Relaxed structures: La3PbC

In La3PbC, one Pb atom in 7 was replaced by Al, In or Bi. All runs used one cell of 35 atoms, in which the atoms and the lattice relaxed.

La3PbC (R-3m), relaxed in r2SCAN:
{"group": "R-3m", "cell": {"a": 7.411, "c": 9.075}, "sites": [["C", "3b", 0, 0, 0.5], ["La", "9e", 0, 0.5, 0], ["Pb", "3a", 0, 0, 0]]}

La3PbC (started in R-3m), relaxed in PBEsol:
{"group": "Pm-3m", "cell": {"a": 5.167}, "sites": [["C", "1b", 0.5, 0.5, 0.5], ["La", "3c", 0, 0.5, 0.5], ["Pb", "1a", 0, 0, 0]]}

Al substituting for Pb in La3PbC (R-3m), 1 in 7, relaxed in r2SCAN:
{"group": "R-3", "cell": {"a": 19.601, "c": 9.071}, "sites": [["Al", "3a", 0, 0, 0], ["C", "3b", 0, 0, 0.5], ["C", "18f", 0.0478, 0.2387, 0.1669], ["La", "9e", 0, 0.5, 0], ["La", "18f", 0.0229, 0.1177, 0.3308], ["La", "18f", 0.0236, 0.6187, 0.3344], ["La", "18f", 0.0703, 0.8584, 0.0011], ["Pb", "18f", 0.0476, 0.2382, 0.6662]]}

Al substituting for Pb in La3PbC (R-3m), 1 in 7, relaxed in PBEsol:
{"group": "R-3", "cell": {"a": 19.323, "c": 8.943}, "sites": [["Al", "3a", 0, 0, 0], ["C", "3b", 0, 0, 0.5], ["C", "18f", 0.0477, 0.2386, 0.1669], ["La", "9e", 0, 0.5, 0], ["La", "18f", 0.0229, 0.1179, 0.3311], ["La", "18f", 0.0236, 0.6187, 0.3343], ["La", "18f", 0.0704, 0.8583, 0.0009], ["Pb", "18f", 0.0476, 0.2381, 0.6662]]}

In substituting for Pb in La3PbC (R-3m), 1 in 7, relaxed in r2SCAN:
{"group": "R-3", "cell": {"a": 19.619, "c": 9.08}, "sites": [["C", "3b", 0, 0, 0.5], ["C", "18f", 0.0478, 0.2386, 0.1668], ["In", "3a", 0, 0, 0], ["La", "9e", 0, 0.5, 0], ["La", "18f", 0.0233, 0.1185, 0.3324], ["La", "18f", 0.0237, 0.6189, 0.3338], ["La", "18f", 0.071, 0.8576, 0.0005], ["Pb", "18f", 0.0475, 0.2381, 0.6666]]}

In substituting for Pb in La3PbC (R-3m), 1 in 7, relaxed in PBEsol:
{"group": "R-3", "cell": {"a": 19.34, "c": 8.951}, "sites": [["C", "3b", 0, 0, 0.5], ["C", "18f", 0.0477, 0.2385, 0.1668], ["In", "3a", 0, 0, 0], ["La", "9e", 0, 0.5, 0], ["La", "18f", 0.0234, 0.1186, 0.3327], ["La", "18f", 0.0237, 0.6188, 0.3338], ["La", "18f", 0.071, 0.8576, 0.0005], ["Pb", "18f", 0.0475, 0.2381, 0.6666]]}

Bi substituting for Pb in La3PbC (R-3m), 1 in 7, relaxed in r2SCAN:
{"group": "R-3", "cell": {"a": 19.599, "c": 9.073}, "sites": [["Bi", "3a", 0, 0, 0], ["C", "3b", 0, 0, 0.5], ["C", "18f", 0.0475, 0.2376, 0.1664], ["La", "9e", 0, 0.5, 0], ["La", "18f", 0.0239, 0.6193, 0.3327], ["La", "18f", 0.0242, 0.1197, 0.3346], ["La", "18f", 0.072, 0.8564, 0.9995], ["Pb", "18f", 0.0477, 0.238, 0.6666]]}

Bi substituting for Pb in La3PbC (R-3m), 1 in 7, relaxed in PBEsol:
{"group": "R-3", "cell": {"a": 19.326, "c": 8.947}, "sites": [["Bi", "3a", 0, 0, 0], ["C", "3b", 0, 0, 0.5], ["C", "18f", 0.0475, 0.2377, 0.1665], ["La", "9e", 0, 0.5, 0], ["La", "18f", 0.0239, 0.6192, 0.333], ["La", "18f", 0.0241, 0.1195, 0.3342], ["La", "18f", 0.0718, 0.8566, 0.9997], ["Pb", "18f", 0.0477, 0.2381, 0.6666]]}
